Relaxed structures: Hf3Sn

In Hf3Sn, every Hf atom was replaced by Ti, Fe or Cu. Each began in the structure of Hf3Sn, and the atoms and the lattice relaxed within its symmetry.

Hf3Sn (P63/mmc), unstable to distortion according to a learned potential, relaxed in PBEsol:
{"group": "P6_3/mmc", "cell": {"a": 6.19, "c": 5.046}, "sites": [["Hf", "6h", 0.1659, 0.3319, 0.75], ["Sn", "2c", "1/3", "2/3", 0.25]]}

Ti3Sn (P63/mmc), relaxed in PBEsol:
{"group": "P6_3/mmc", "cell": {"a": 5.839, "c": 4.703}, "sites": [["Sn", "2c", "1/3", "2/3", 0.25], ["Ti", "6h", 0.1641, 0.3282, 0.75]]}

Ti3Sn (P63/mmc), relaxed in HSE06:
{"group": "P6_3/mmc", "cell": {"a": 5.861, "c": 4.742}, "sites": [["Sn", "2c", "1/3", "2/3", 0.25], ["Ti", "6h", 0.1649, 0.3299, 0.75]]}

Fe3Sn (P63/mmc), spin-polarized, relaxed in PBEsol:
{"group": "P6_3/mmc", "cell": {"a": 5.351, "c": 4.252}, "sites": [["Fe", "6h", 0.152, 0.3039, 0.75], ["Sn", "2c", "1/3", "2/3", 0.25]]}

Cu3Sn (P63/mmc), relaxed in HSE06:
{"group": "P6_3/mmc", "cell": {"a": 5.523, "c": 4.368}, "sites": [["Cu", "6h", 0.1578, 0.3155, 0.75], ["Sn", "2c", "1/3", "2/3", 0.25]]}

Ti3Sn (P63/mmc), held on the lattice of Hf3Sn, relaxed in PBEsol:
{"group": "P6_3/mmc", "cell": {"a": 6.19, "c": 5.046}, "sites": [["Sn", "2c", "1/3", "2/3", 0.25], ["Ti", "6h", 0.1621, 0.3243, 0.75]]}

Ti3Sn (P63/mmc), held on the lattice of Hf3Sn, relaxed in HSE06:
{"group": "P6_3/mmc", "cell": {"a": 6.268, "c": 5.083}, "sites": [["Sn", "2c", "1/3", "2/3", 0.25], ["Ti", "6h", 0.1635, 0.3271, 0.75]]}
